Relaxed structures: MgTi2Pt2

Films of MgTi2Pt2 with (100) faces were cut to different thicknesses. Each has the bulk's composition, and bare surfaces. Indices refer to the conventional cell of the ordered crystal (P4/mbm). The in-plane lattice was held at the bulk's, and all atoms relaxed.

MgTi2Pt2 (P4/mbm), relaxed in r2SCAN+SOC:
{"group": "P4/mbm", "cell": {"a": 7.403, "c": 3.07}, "sites": [["Mg", "2a", 0, 0, 0], ["Pt", "4g", 0.134, 0.366, 0], ["Ti", "4h", 0.1639, 0.6639, 0.5]]}

The (100) surface of MgTi2Pt2 (P4/mbm), 3.8 Å film, relaxed in r2SCAN:
5
Lattice="7.4183 0 0 0 3.0637 0 0 0 15.4684" pbc="T T F"
Pt 2.405 0 6.62
Ti 4.579 1.532 6.911
Mg 0 0 7.734
Ti 2.839 1.532 8.558
Pt 5.013 0 8.849

The (100) surface of MgTi2Pt2 (P4/mbm), 3.8 Å film, relaxed in PBEsol:
5
Lattice="7.5005 0 0 0 2.9351 0 0 0 15.4684" pbc="T T F"
Pt 2.448 0 6.552
Ti 4.662 1.468 6.9
Mg 0 0 7.734
Ti 2.838 1.468 8.568
Pt 5.053 0 8.917

The (100) surface of MgTi2Pt2 (P4/mbm), 3.8 Å film, relaxed in r2SCAN+SOC:
5
Lattice="7.4027 0 0 0 3.0702 0 0 0 15.4684" pbc="T T F"
Pt 2.397 0 6.637
Ti 4.565 1.535 6.906
Mg 0 0 7.734
Ti 2.838 1.535 8.562
Pt 5.005 0 8.831

The (100) surface of MgTi2Pt2 (P4/mbm), 7.5 Å film, relaxed in r2SCAN:
10
Lattice="7.4183 0 0 0 3.0637 0 0 0 19.2188" pbc="T T F"
Ti 4.813 1.532 6.719
Pt 2.717 0 6.874
Mg 0.058 0 7.538
Pt 4.726 0 8.78
Ti 2.523 1.532 9.039
Ti 6.233 1.532 10.18
Pt 1.017 0 10.439
Mg 3.767 0 11.681
Pt 6.426 0 12.345
Ti 1.104 1.532 12.5

The (100) surface of MgTi2Pt2 (P4/mbm), 7.5 Å film, relaxed in PBEsol:
10
Lattice="7.5005 0 0 0 2.9351 0 0 0 19.2188" pbc="T T F"
Ti 4.897 1.468 6.636
Pt 2.74 0 6.846
Mg 0.056 0 7.518
Pt 4.756 0 8.766
Ti 2.551 1.468 9.008
Ti 6.302 1.468 10.211
Pt 1.006 0 10.453
Mg 3.806 0 11.7
Pt 6.491 0 12.373
Ti 1.147 1.468 12.583

The (100) surface of MgTi2Pt2 (P4/mbm), 7.5 Å film, relaxed in r2SCAN+SOC:
10
Lattice="7.4027 0 0 0 3.0702 0 0 0 19.2188" pbc="T T F"
Ti 4.793 1.535 6.719
Pt 2.713 0 6.874
Mg 0.059 0 7.549
Pt 4.718 0 8.777
Ti 2.522 1.535 9.039
Ti 6.224 1.535 10.18
Pt 1.017 0 10.442
Mg 3.761 0 11.67
Pt 6.414 0 12.344
Ti 1.092 1.535 12.5

The (100) surface of MgTi2Pt2 (P4/mbm), 11.3 Å film, relaxed in r2SCAN+SOC:
15
Lattice="7.4027 0 0 0 3.0702 0 0 0 22.9692" pbc="T T F"
Ti 4.735 1.535 6.726
Pt 2.676 0 6.902
Mg 0.018 0 7.62
Pt 4.713 0 8.784
Ti 2.502 1.535 9.079
Ti 6.181 1.535 10.31
Pt 0.976 0 10.476
Mg 3.701 0 11.485
Pt 6.427 0 12.493
Ti 1.222 1.535 12.659
Ti 4.9 1.535 13.89
Pt 2.69 0 14.185
Mg 7.385 0 15.349
Pt 4.727 0 16.067
Ti 2.667 1.535 16.243
